Relaxed structures from a DFT study of interstitial Cr in As2Se3 (C2/m)

They can include metastable forms and reference structures, such as a clean host or a free molecule. Learned potentials proposed many of the starting structures, and made any amorphous part.

A periodic cell (As20CrSe30, charge +1, atomic moments summing to 4 μB), relaxed in r2SCAN+rVV10:
51
Lattice="-0.8078 0 9.4708 6.8407 -9.333 0.0162 6.8407 9.333 0.0162" pbc="T T T"
Cr 7.017 7.504 0.224
Se 4.935 -5.573 0.307
Se 4.972 -1.856 0.319
Se 11.839 0.032 0.335
Se 4.951 1.883 0.311
Se 5.01 5.626 0.325
As 2.622 1.94 1.3
As 9.452 3.687 1.318
As 9.479 -3.679 1.369
As 2.788 -1.855 1.408
As 9.457 -0.012 1.365
Se 7.002 -7.416 2.707
Se 7.036 -3.706 2.714
Se 7.03 0.004 2.72
Se 6.999 3.727 2.744
Se 6.858 7.489 2.87
Se 3.37 -3.704 3.167
Se 10.227 -1.843 3.232
Se 3.36 0.007 3.176
Se 10.23 1.89 3.204
Se 3.392 3.748 3.206
As 7.989 -5.576 4.075
As 7.995 -1.85 4.094
As 1.116 0.056 4.054
As 7.997 1.874 4.086
As 7.983 5.575 4.097
As 4.844 -5.567 5.413
As 4.798 -1.844 5.414
As 4.858 1.876 5.415
As 11.679 0.053 5.503
As 4.832 5.594 5.477
Se 9.422 3.771 6.248
Se 9.433 -3.722 6.307
Se 2.547 -1.838 6.272
Se 9.431 0.027 6.304
Se 2.605 1.879 6.264
Se 5.765 -7.401 6.834
Se 5.758 -3.692 6.791
Se 5.767 -0.005 6.796
Se 5.783 3.722 6.815
Se 5.77 7.493 6.915
As 3.269 -3.718 8.122
As 3.284 0.035 8.126
As 10.081 -1.851 8.174
As 10.123 1.907 8.2
As 3.298 3.728 8.18
Se 0.947 0.16 9.072
Se 7.781 5.5 9.097
Se 7.818 -5.545 9.194
Se 7.787 -1.853 9.219
Se 7.797 1.849 9.192

A periodic cell (As20CrSe30, atomic moments summing to 3.3 μB), relaxed in r2SCAN+rVV10:
51
Lattice="-0.8078 0 9.4708 6.8407 -9.333 0.0162 6.8407 9.333 0.0162" pbc="T T T"
Se 5.19 1.901 0.245
Se 4.885 -5.659 0.305
Se 11.907 -0.007 0.257
Se 5.057 5.679 0.268
Se 5.004 -1.89 0.377
As 9.325 3.751 1.078
As 9.524 -3.728 1.224
As 2.649 -1.738 1.265
As 9.667 -0.101 1.432
As 2.867 1.942 1.4
Se 7.329 -7.367 2.623
Se 6.989 7.747 2.612
Se 7.139 -3.819 2.74
Se 6.882 4.007 2.741
Se 7.11 -0.134 2.864
Se 10.975 1.776 3.106
Se 10.367 -1.899 3.18
Se 3.516 -0.037 3.195
Se 3.621 3.744 3.221
Se 3.239 -3.708 3.297
Cr 9.131 3.274 3.662
As 1.246 0.094 4.024
As 7.732 5.846 4.013
As 8.229 -5.586 4.117
As 8.102 -2.008 4.116
As 7.777 1.456 4.612
As 11.499 0.323 4.981
As 4.921 -5.449 5.428
As 5.156 1.828 5.433
As 4.859 -1.869 5.492
As 4.961 5.641 5.502
Se 9.248 0.104 6.038
Se 9.505 -3.766 6.242
Se 9.454 3.781 6.225
Se 2.727 1.836 6.332
Se 2.603 -1.841 6.357
Se 5.772 -7.407 6.577
Se 5.925 3.696 6.806
Se 5.847 -3.663 6.911
Se 5.823 -0.088 6.919
Se 5.772 7.402 6.909
As 3.359 0.097 8.129
As 10.15 1.903 8.149
As 3.419 3.633 8.087
As 3.345 -3.588 8.219
As 10.387 -1.927 8.19
Se 7.839 1.821 9.111
Se 7.803 5.735 9.087
Se 7.935 -5.658 9.179
Se 1.029 0.085 9.21
Se 7.857 -1.866 9.31

A periodic cell (As20CrSe30), relaxed in r2SCAN+rVV10:
51
Lattice="-0.8078 0 9.4708 6.8407 -9.333 0.0162 6.8407 9.333 0.0162" pbc="T T T"
Se 11.88 0.038 0.197
Se 4.919 -5.713 0.32
Se 5.164 1.916 0.283
Se 5.064 5.689 0.333
Se 4.958 -1.973 0.422
As 9.469 3.577 1.134
As 9.573 -3.716 1.26
As 2.624 -1.793 1.34
As 9.554 -0.139 1.292
As 2.868 1.947 1.379
Se 6.919 7.807 2.612
Se 7.287 -7.351 2.651
Se 7.095 -3.801 2.746
Se 7.057 -0.104 2.772
Se 6.905 4.009 2.8
Se 10.287 -1.825 3.171
Se 3.473 -0.053 3.195
Se 10.993 1.869 3.209
Se 3.589 3.766 3.204
Se 3.137 -3.671 3.352
Cr 9.244 3.274 3.528
As 1.194 0.114 4.034
As 7.611 5.899 4.024
As 8.199 -5.536 4.127
As 8.011 -1.932 4.058
As 7.838 1.656 4.429
As 11.507 0.294 5.11
As 4.954 -5.4 5.385
As 5.257 1.819 5.352
As 4.848 -1.875 5.543
As 4.998 5.619 5.534
Se 9.457 3.758 6.001
Se 9.302 0.133 6.08
Se 9.536 -3.747 6.237
Se 2.759 1.837 6.338
Se 2.586 -1.84 6.425
Se 5.768 -7.355 6.589
Se 5.911 -0.068 6.842
Se 5.96 3.678 6.769
Se 5.812 -3.614 7.024
Se 5.907 7.247 7.079
As 10.124 1.83 7.984
As 3.319 0.074 8.118
As 3.418 3.615 8.07
As 10.498 -1.94 8.178
As 3.356 -3.654 8.29
Se 7.827 1.826 9.016
Se 7.952 -5.62 9.191
Se 1.042 0.088 9.164
Se 7.86 -1.844 9.275
Se 7.782 5.483 9.329

A periodic cell (As20CrSe30, atomic moments summing to 2 μB), relaxed in r2SCAN+rVV10:
51
Lattice="-0.8078 0 9.4708 6.8407 -9.333 0.0162 6.8407 9.333 0.0162" pbc="T T T"
Se 11.927 0.021 0.231
Se 5.178 1.922 0.265
Se 5.09 5.674 0.31
Se 4.902 -5.673 0.401
Se 4.996 -1.935 0.409
As 9.422 3.603 1.036
As 9.622 -3.707 1.216
As 2.682 -1.714 1.338
As 9.637 -0.168 1.339
As 2.881 1.988 1.366
Se 7.298 -7.33 2.622
Se 6.966 7.844 2.616
Se 7.09 -3.815 2.733
Se 7.011 -0.154 2.722
Se 6.822 4.17 2.846
Se 10.293 -1.832 3.2
Se 3.498 -0.048 3.195
Se 3.604 3.772 3.226
Se 10.972 1.843 3.28
Se 3.191 -3.695 3.353
Cr 9.048 3.296 3.575
As 8.002 -1.985 4.042
As 1.208 0.157 4.024
As 8.194 -5.56 4.106
As 7.699 5.989 4.056
As 7.662 1.457 4.366
As 11.507 0.333 5.096
As 5.282 1.802 5.289
As 4.945 -5.469 5.414
As 4.806 -1.897 5.524
As 5.007 5.627 5.504
Se 9.443 3.728 6.06
Se 9.554 -3.749 6.244
Se 9.4 0.047 6.251
Se 2.566 -1.85 6.441
Se 2.656 1.842 6.396
Se 5.79 -7.386 6.646
Se 5.971 3.658 6.714
Se 5.849 -0.081 6.84
Se 5.782 -3.67 6.967
Se 5.88 7.31 7.014
As 10.158 1.788 8.02
As 3.435 3.616 8.026
As 10.489 -1.913 8.139
As 3.334 0.138 8.096
As 3.357 -3.633 8.305
Se 7.837 1.806 9.014
Se 7.979 -5.607 9.178
Se 1.06 0.084 9.205
Se 7.885 -1.849 9.272
Se 7.786 5.507 9.273

A periodic cell (As20CrSe30, charge -1, atomic moments summing to 2.7 μB), relaxed in r2SCAN+rVV10:
51
Lattice="-0.8078 0 9.4708 6.8407 -9.333 0.0162 6.8407 9.333 0.0162" pbc="T T T"
Se 11.969 0.02 0.066
Se 4.94 -5.531 0.229
Se 4.816 -1.944 0.328
Se 5.003 1.851 0.263
Se 5.028 5.544 0.32
As 9.524 -3.788 1.15
As 9.596 -0.083 1.197
As 9.447 3.666 1.227
As 2.63 -1.635 1.444
As 2.696 1.796 1.421
Se 7.022 -3.709 2.657
Se 7.273 -0.026 2.655
Se 7.092 -7.437 2.766
Se 3.736 0.028 2.872
Se 7.17 3.542 2.899
Se 3.416 3.658 3.145
Se 3.327 -3.636 3.201
Se 10.272 -2.034 3.231
Se 6.748 7.806 3.199
Se 10.605 1.638 3.358
As 8.003 -5.539 4.025
As 8.003 -1.941 4.056
As 8.271 1.745 4.181
As 8.035 5.541 4.285
As 1.208 0.193 4.392
Cr 11.576 -0.558 4.784
As 4.604 -5.367 5.093
As 4.62 -1.752 5.305
As 4.783 5.258 5.319
As 4.908 1.772 5.42
Se 9.247 3.771 6.098
Se 9.382 -3.825 6.244
Se 2.356 -1.796 6.19
Se 9.606 -0.082 6.214
As 6.393 -8.915 6.276
Se 2.643 1.886 6.267
Se 5.603 -3.565 6.565
Se 5.694 7.141 6.552
Se 5.783 -6.707 6.84
Se 5.742 -0.083 6.777
Se 5.823 3.572 6.795
As 10.224 -1.866 7.922
As 10.241 1.795 8.021
As 3.178 -3.743 8.216
As 3.205 0.069 8.152
As 3.363 3.735 8.229
Se 7.844 -5.534 9.111
Se 7.879 -1.851 9.116
Se 0.932 0.051 9.169
Se 7.856 1.741 9.174
Se 7.707 5.389 9.2

A periodic cell (As20CrSe30, charge -1, atomic moments summing to 3.9 μB), relaxed in r2SCAN+rVV10:
51
Lattice="-0.8078 0 9.4708 6.8407 -9.333 0.0162 6.8407 9.333 0.0162" pbc="T T T"
Se 11.933 0.022 0.114
Se 4.939 -5.55 0.223
Se 5.011 1.813 0.293
Se 5.056 5.542 0.336
Se 4.795 -1.937 0.371
As 9.57 -3.779 1.168
As 9.577 -0.087 1.162
As 9.487 3.691 1.279
As 2.553 -1.731 1.405
As 2.691 1.814 1.361
Se 7.062 -7.368 2.705
Se 7.039 -3.716 2.683
Se 7.212 -0.035 2.694
Se 7.153 3.559 2.847
Se 3.576 -0.008 2.934
Se 6.7 7.841 3.096
Se 3.356 -3.692 3.171
Se 10.267 -2.001 3.221
Se 3.444 3.65 3.189
Se 10.541 1.668 3.347
As 8.033 -5.532 4.04
As 8.003 -1.927 4.062
As 7.994 5.466 4.138
As 1.177 0.193 4.162
As 8.246 1.708 4.178
Cr 11.559 -0.47 4.727
As 4.617 -5.403 5.161
As 4.803 5.34 5.324
As 4.664 -1.754 5.356
As 4.917 1.777 5.448
Se 9.25 3.756 6.142
As 6.48 -8.897 6.246
Se 2.408 -1.806 6.187
Se 9.575 -0.074 6.239
Se 9.417 -3.815 6.266
Se 2.663 1.88 6.294
Se 5.622 -3.596 6.614
Se 5.724 7.198 6.636
Se 5.757 -0.073 6.843
Se 5.842 3.608 6.779
Se 5.78 -6.762 6.91
As 10.265 -1.842 7.944
As 10.163 1.805 8.001
As 3.227 0.029 8.143
As 3.193 -3.755 8.194
As 3.412 3.729 8.219
Se 7.888 -5.537 9.106
Se 7.873 -1.893 9.133
Se 7.847 1.768 9.147
Se 0.934 0.036 9.17
Se 7.727 5.404 9.207

A periodic cell (As20CrSe30, charge -1, atomic moments summing to 2.6 μB), relaxed in r2SCAN+rVV10:
51
Lattice="-0.8078 0 9.4708 6.8407 -9.333 0.0162 6.8407 9.333 0.0162" pbc="T T T"
Se 4.822 -5.672 0.342
Se 11.931 0.041 0.265
Se 5.188 1.858 0.262
Se 5.1 5.717 0.273
Se 4.95 -1.912 0.354
As 9.597 -3.706 1.217
As 2.565 -1.759 1.189
As 9.304 3.635 1.172
As 9.681 -0.07 1.416
As 2.89 1.929 1.403
Se 6.974 7.8 2.648
Se 7.334 -7.341 2.668
Se 7.156 -3.824 2.714
Se 7.109 -0.16 2.812
Se 6.865 4.015 2.801
Se 10.961 1.758 3.147
Se 3.214 -3.746 3.242
Se 10.369 -1.897 3.184
Se 3.526 -0.026 3.189
Se 3.657 3.759 3.243
Cr 9.121 3.227 3.645
As 7.739 5.873 4.003
As 8.25 -5.574 4.116
As 8.102 -2.021 4.081
As 1.281 0.105 4.059
As 7.747 1.431 4.547
As 11.478 0.305 5.1
As 4.906 -5.445 5.428
As 5.204 1.83 5.387
As 4.859 -1.881 5.484
As 5.008 5.649 5.515
Se 9.25 0.077 6.087
Se 9.418 3.763 6.179
Se 9.552 -3.755 6.292
Se 2.598 -1.813 6.274
Se 2.72 1.882 6.347
Se 5.742 -7.388 6.627
Se 5.972 3.679 6.772
Se 5.818 -3.687 6.915
Se 5.818 -0.097 6.907
Se 5.866 7.372 6.941
As 3.356 0.11 8.106
As 3.42 3.64 8.065
As 3.237 -3.606 8.241
As 10.433 -1.889 8.168
As 10.114 1.891 8.161
Se 7.726 5.837 9.043
Se 7.811 1.742 9.122
Se 7.975 -5.633 9.155
Se 1.02 0.141 9.205
Se 7.915 -1.865 9.285

A periodic cell (As40CrSe60, charge -3, atomic moments summing to 1.3 μB), relaxed in r2SCAN+rVV10:
101
Lattice="-13.6814 0 -0.0324 -6.0329 9.333 -9.487 -6.0329 -9.333 -9.487" pbc="T T T"
Se -13.842 0.045 -18.645
As -16.154 -0.046 -17.705
Se -18.66 -0.007 -16.252
Se -11.873 -1.863 -16.163
Se -11.81 1.858 -16.23
Se -15.416 -1.868 -15.813
Se -22.299 -0.008 -15.8
Se -15.397 1.888 -15.732
As -17.656 -1.873 -14.892
As -17.656 1.866 -14.904
As -10.853 -3.73 -14.822
As -10.841 0.074 -14.846
As -11.636 4.047 -14.586
As -14.147 0.023 -13.658
As -20.976 1.882 -13.658
As -14.106 -3.736 -13.625
As -20.919 -1.852 -13.614
As -14.316 3.747 -13.647
Se -9.463 -5.592 -12.665
Se -16.329 -3.727 -12.707
Se -9.463 -1.87 -12.658
Se -16.364 -0.006 -12.711
Se -9.528 1.884 -12.676
Se -16.583 3.719 -12.574
Se -20.114 3.771 -12.386
Se -13.099 -5.63 -12.289
Se -19.896 -3.739 -12.262
Se -13.085 -1.839 -12.291
Se -19.928 -0.018 -12.256
Se -13.21 1.912 -12.259
Se -9.95 5.605 -12.264
Se -13.428 5.597 -12.133
As -8.686 3.807 -10.974
As -8.677 7.404 -10.968
As -15.763 5.602 -10.898
As -8.655 -7.507 -10.784
As -15.516 -5.657 -10.849
As -8.623 -3.738 -10.815
As -15.495 -1.818 -10.845
As -8.644 0.037 -10.782
As -15.607 1.902 -10.813
Se -11.018 -7.439 -9.795
Se -17.836 -5.594 -9.826
Se -10.981 -3.734 -9.794
Se -17.816 -1.893 -9.826
Se -11.011 -0.024 -9.802
Se -17.963 1.801 -9.78
Se -11.085 3.675 -9.747
Se -18.109 5.603 -9.685
Se -11.092 7.533 -9.741
Se -14.472 -3.733 -9.368
Se -14.688 -7.491 -9.249
Se -7.753 -5.609 -9.231
Se -7.746 -1.861 -9.229
Se -14.675 0.027 -9.236
Se -7.801 1.827 -9.152
Se -14.782 3.752 -9.209
Se -7.856 5.605 -9.246
Se -14.781 7.456 -9.221
As -10.191 5.606 -8.281
As -17.114 -7.472 -8.245
As -10.117 -5.618 -8.201
As -16.672 -3.722 -8.18
As -10.117 -1.844 -8.208
As -17.102 0.008 -8.234
As -10.112 1.917 -8.221
As -17.107 3.766 -8.171
As -17.111 7.447 -8.165
Se -5.776 -3.746 -6.956
Se -12.531 -5.641 -6.914
Se -12.532 -1.826 -6.911
Se -5.783 0.03 -6.766
Se -12.622 1.877 -6.764
Se -12.646 5.599 -6.761
Se -5.841 3.74 -6.677
Se -16.28 5.595 -6.377
Se -16.017 -5.52 -6.318
Se -16.036 -1.957 -6.339
Se -16.264 1.868 -6.323
Se -9.375 3.736 -6.327
Se -9.407 -3.725 -6.25
Se -9.358 -0.019 -6.248
As -11.718 -3.727 -5.473
As -11.62 0.005 -5.42
As -4.814 1.802 -5.375
As -11.615 3.744 -5.404
Cr -3.721 -3.734 -5.193
As -5.604 -2.169 -5.131
As -14.892 -3.754 -4.886
As -8.269 -1.888 -4.16
As -14.942 -0.018 -4.159
As -8.128 1.841 -4.18
As -14.887 3.715 -4.133
Se -3.499 -0.018 -3.185
Se -10.341 1.875 -3.231
Se -10.562 -1.868 -3.091
Se -14.069 -1.884 -2.871
Se -7.188 -0.045 -2.77
Se -13.898 1.877 -2.775
As -9.581 -0.045 -1.336
Se -11.946 0.055 -0.28

A periodic cell (As40CrSe60, charge +2, atomic moments summing to 3.4 μB), relaxed in r2SCAN+rVV10:
101
Lattice="-13.6814 0 -0.0324 -6.0329 9.333 -9.487 -6.0329 -9.333 -9.487" pbc="T T T"
Se -13.879 0.004 -18.663
As -16.222 -0.003 -17.68
Se -18.673 -0.002 -16.262
Se -11.862 -1.871 -16.243
Se -11.849 1.858 -16.229
Se -22.298 0.012 -15.855
Se -15.441 -1.869 -15.8
Se -15.431 1.867 -15.802
As -10.856 -3.732 -14.878
As -17.687 -1.869 -14.887
As -10.87 -0.017 -14.88
As -17.666 1.845 -14.877
As -10.824 3.697 -14.86
As -14.124 -3.732 -13.638
As -20.957 -1.831 -13.632
As -14.116 0.021 -13.614
As -20.911 1.882 -13.61
As -14.094 3.735 -13.603
Se -9.525 -5.614 -12.676
Se -16.351 -3.734 -12.698
Se -9.517 -1.852 -12.68
Se -16.351 -0.001 -12.689
Se -16.341 3.734 -12.69
Se -9.483 1.853 -12.636
Se -9.483 5.594 -12.648
Se -19.938 -3.736 -12.274
Se -19.932 0.007 -12.261
Se -13.159 -5.605 -12.204
Se -13.158 -1.865 -12.204
Se -13.108 1.867 -12.229
Se -19.919 3.736 -12.247
Se -13.104 5.599 -12.224
As -15.544 -5.584 -10.87
As -8.879 -3.733 -10.879
As -15.546 -1.885 -10.868
As -8.719 -7.538 -10.832
As -8.718 0.065 -10.833
As -15.56 1.869 -10.811
As -8.706 3.756 -10.769
As -15.553 5.598 -10.837
As -8.71 7.436 -10.772
Se -17.903 5.6 -9.853
Se -11.043 -7.463 -9.807
Se -17.955 -5.591 -9.835
Se -11.112 -3.731 -9.787
Se -17.951 -1.874 -9.834
Se -11.041 -0.002 -9.807
Se -17.902 1.862 -9.827
Se -11.045 3.733 -9.813
Se -11.048 7.464 -9.814
Cr -6.034 -3.734 -9.487
Se -14.708 -7.465 -9.197
Se -7.798 -5.594 -9.17
Se -14.636 -3.737 -9.218
Se -7.794 -1.876 -9.168
Se -14.705 -0.004 -9.197
Se -7.843 1.858 -9.174
Se -14.7 3.734 -9.189
Se -7.845 5.599 -9.15
Se -14.704 7.466 -9.191
As -17.031 -7.532 -8.171
As -17.029 0.07 -8.171
As -10.185 1.87 -8.192
As -17.038 3.762 -8.231
As -10.196 5.6 -8.167
As -17.042 7.443 -8.234
As -10.203 -5.583 -8.136
As -16.869 -3.735 -8.125
As -10.204 -1.883 -8.135
Se -12.591 -5.603 -6.8
Se -12.59 -1.863 -6.8
Se -12.637 1.867 -6.773
Se -5.828 3.74 -6.754
Se -12.645 5.599 -6.78
Se -5.81 -3.732 -6.731
Se -5.811 0.009 -6.739
Se -16.265 1.856 -6.363
Se -16.265 5.604 -6.355
Se -16.231 -5.616 -6.324
Se -9.398 -3.734 -6.306
Se -16.223 -1.853 -6.327
Se -9.394 -0.002 -6.312
Se -9.406 3.738 -6.314
As -11.625 -3.736 -5.367
As -4.782 -1.828 -5.372
As -11.629 0.021 -5.386
As -4.836 1.885 -5.389
As -11.652 3.733 -5.399
As -14.892 -3.736 -4.125
As -8.063 -1.868 -4.118
As -14.88 -0.019 -4.128
As -8.088 1.845 -4.131
As -14.934 3.693 -4.144
Se -10.309 -1.872 -3.203
Se -3.45 0.009 -3.153
Se -10.322 1.867 -3.204
Se -13.888 -1.874 -2.762
Se -13.904 1.857 -2.777
Se -7.079 -0.002 -2.744
As -9.531 -0.005 -1.324
Se -11.873 0.007 -0.343

A periodic cell (As40CrSe60, atomic moments summing to 3.3 μB), relaxed in r2SCAN+rVV10:
101
Lattice="-13.6814 0 -0.0324 -6.0329 9.333 -9.487 -6.0329 -9.333 -9.487" pbc="T T T"
Se -13.83 -0.066 -18.708
As -16.102 -0.075 -17.565
Se -11.592 1.862 -16.316
Se -11.773 -1.85 -16.207
Se -18.615 -0.144 -16.148
Se -15.383 -1.943 -15.85
Se -14.813 1.79 -15.864
Se -22.164 -0.03 -15.796
Cr -16.661 3.293 -15.352
As -10.811 -3.755 -14.861
As -17.613 -2.02 -14.835
As -10.723 -0.004 -14.841
As -10.737 3.734 -14.829
As -18.015 1.48 -14.4
As -14.27 0.299 -14.009
As -13.972 -3.729 -13.56
As -20.94 -1.899 -13.605
As -20.706 1.818 -13.607
As -14.051 3.885 -13.601
Se -16.512 0.105 -12.976
Se -9.488 -5.627 -12.686
Se -16.258 -3.761 -12.749
Se -9.52 -1.9 -12.691
Se -9.437 1.837 -12.652
Se -16.348 3.808 -12.733
Se -9.524 5.567 -12.689
Se -13.149 1.924 -12.428
Se -13.037 -5.674 -12.248
Se -19.954 -3.768 -12.244
Se -19.92 3.738 -12.231
Se -13.058 5.692 -12.176
Se -13.114 -1.981 -12.118
Se -19.992 -0.082 -12.118
As -8.72 -7.512 -10.857
As -15.369 -1.932 -10.864
As -8.762 0.031 -10.869
As -8.737 3.683 -10.889
As -15.49 -5.667 -10.805
As -8.698 -3.727 -10.814
As -15.567 1.922 -10.819
As -15.565 5.689 -10.791
As -8.677 7.44 -10.781
Se -11.053 -7.533 -9.872
Se -11.098 -3.73 -9.927
Se -11.058 3.714 -9.863
Se -17.831 -5.64 -9.787
Se -17.949 -1.905 -9.775
Se -11.116 -0.001 -9.831
Se -17.899 1.864 -9.847
Se -17.873 5.635 -9.796
Se -11.031 7.494 -9.734
Se -14.685 0.007 -9.256
Se -14.521 -7.389 -9.207
Se -7.918 -5.608 -9.185
Se -14.669 -3.622 -9.228
Se -7.905 -1.887 -9.153
Se -7.864 1.846 -9.215
Se -14.683 3.666 -9.227
Se -7.837 5.581 -9.199
Se -14.643 7.437 -9.14
As -10.317 -5.615 -8.456
As -10.236 -1.794 -8.26
As -17.047 -0.066 -8.272
As -17.053 -3.683 -8.235
As -10.179 1.876 -8.215
As -17.019 3.713 -8.177
As -10.171 5.553 -8.248
As -16.978 7.485 -8.164
As -16.899 -7.436 -8.113
Se -12.774 -1.631 -6.849
Se -12.671 1.931 -6.796
Se -5.766 3.716 -6.758
Se -12.629 5.534 -6.764
Se -12.86 -5.278 -6.727
Se -5.772 -3.772 -6.728
Se -5.792 -0.005 -6.747
Se -9.453 -0.01 -6.37
Se -9.374 3.691 -6.358
Se -16.147 -5.582 -6.265
Se -16.248 -1.853 -6.328
Se -16.222 1.861 -6.33
Se -16.213 5.572 -6.331
Se -9.593 -3.682 -6.207
As -11.717 0.087 -5.459
As -11.929 -3.484 -5.42
As -4.804 -1.87 -5.385
As -4.763 1.844 -5.363
As -11.603 3.723 -5.405
As -14.938 -3.757 -4.152
As -14.924 -0.019 -4.156
As -14.914 3.697 -4.18
As -8.05 -1.842 -4.091
As -8.004 1.852 -4.123
Se -3.48 -0.013 -3.195
Se -10.268 -1.793 -3.088
Se -10.234 1.848 -3.124
Se -6.994 -0.002 -2.77
Se -13.915 1.846 -2.795
Se -13.947 -1.869 -2.743
As -9.445 0.039 -1.286
Se -11.763 0.044 -0.283

A periodic cell (As40CrSe60, charge -1, atomic moments summing to 2.6 μB), relaxed in r2SCAN+rVV10:
101
Lattice="-13.6814 0 -0.0324 -6.0329 9.333 -9.487 -6.0329 -9.333 -9.487" pbc="T T T"
Se -13.787 0.021 -18.707
As -16.173 -0.054 -17.636
Se -18.52 -0.043 -16.224
Se -11.761 1.974 -16.16
Se -22.017 0.004 -16.042
Se -12.045 -1.594 -15.886
Se -15.483 -2.049 -15.763
Se -15.14 1.582 -15.604
As -17.735 -1.965 -14.855
As -10.766 3.84 -14.855
As -10.898 -3.656 -14.713
As -17.416 1.723 -14.695
As -10.889 0.242 -14.541
Cr -14.264 -0.526 -14.192
As -14.218 -4.084 -13.699
As -21.014 -1.847 -13.674
As -14.129 3.927 -13.75
As -20.899 1.878 -13.649
Se -16.389 3.758 -12.865
Se -16.26 -0.099 -12.785
Se -9.584 -5.614 -12.69
Se -16.442 -3.857 -12.698
Se -9.567 -1.824 -12.698
As -12.588 0.413 -12.705
Se -9.444 1.921 -12.661
Se -9.437 5.604 -12.641
Se -13.273 -2.219 -12.495
Se -13.167 5.778 -12.372
Se -20.037 -3.719 -12.302
Se -19.955 -0.027 -12.286
Se -19.879 3.72 -12.306
Se -13.127 -5.753 -12.22
Se -13.024 2.617 -11.995
As -15.58 -1.931 -11.036
As -15.547 1.851 -10.885
As -8.653 -7.508 -10.802
As -15.589 -5.631 -10.773
As -8.682 -3.771 -10.814
As -8.717 -0.03 -10.777
As -8.646 3.754 -10.784
As -15.703 5.649 -10.803
As -8.664 7.497 -10.82
Se -17.9 -1.87 -9.857
Se -17.913 1.811 -9.884
Se -10.993 3.793 -9.888
Se -17.993 5.56 -9.896
Se -17.903 -5.55 -9.815
Se -11.068 -0.114 -9.833
Se -11.013 7.49 -9.823
Se -11.012 -7.531 -9.726
Se -11.07 -3.893 -9.719
Se -7.76 -5.571 -9.267
Se -14.673 0.017 -9.336
Se -14.657 -7.471 -9.241
Se -14.67 -3.763 -9.239
Se -7.85 -1.895 -9.191
Se -14.833 3.763 -9.199
Se -14.799 7.408 -9.202
Se -7.873 1.823 -9.117
Se -7.823 5.605 -9.122
As -16.994 -3.729 -8.294
As -17.001 -0.017 -8.307
As -17.181 3.783 -8.284
As -10.198 5.512 -8.275
As -10.145 -5.617 -8.204
As -10.232 -1.88 -8.17
As -10.225 1.801 -8.193
As -16.938 -7.498 -8.073
As -16.991 7.664 -8.058
Se -12.764 1.821 -6.896
Se -5.766 -3.696 -6.772
Se -12.648 -1.91 -6.815
Se -5.781 0.008 -6.804
Se -12.713 5.577 -6.835
Se -12.436 -5.754 -6.671
Se -5.896 3.786 -6.653
Se -9.501 0.019 -6.397
Se -9.544 3.617 -6.396
Se -16.164 -5.578 -6.33
Se -9.352 -3.708 -6.321
Se -16.2 -1.847 -6.325
Se -16.278 1.908 -6.315
Se -16.376 5.641 -6.316
As -11.766 -0.045 -5.474
As -11.803 3.668 -5.514
As -4.773 -1.824 -5.421
As -4.833 1.897 -5.385
As -11.542 -3.83 -5.318
As -14.882 -3.715 -4.187
As -8.158 -1.766 -4.176
As -14.981 0.004 -4.241
As -15.036 3.728 -4.24
As -8.066 1.786 -4.089
Se -10.415 -1.814 -3.257
Se -10.339 1.836 -3.184
Se -3.483 -0.022 -3.147
Se -13.966 1.9 -2.874
Se -13.897 -1.827 -2.84
Se -7.09 -0.024 -2.745
As -9.622 0.075 -1.346
Se -11.883 0.097 -0.312
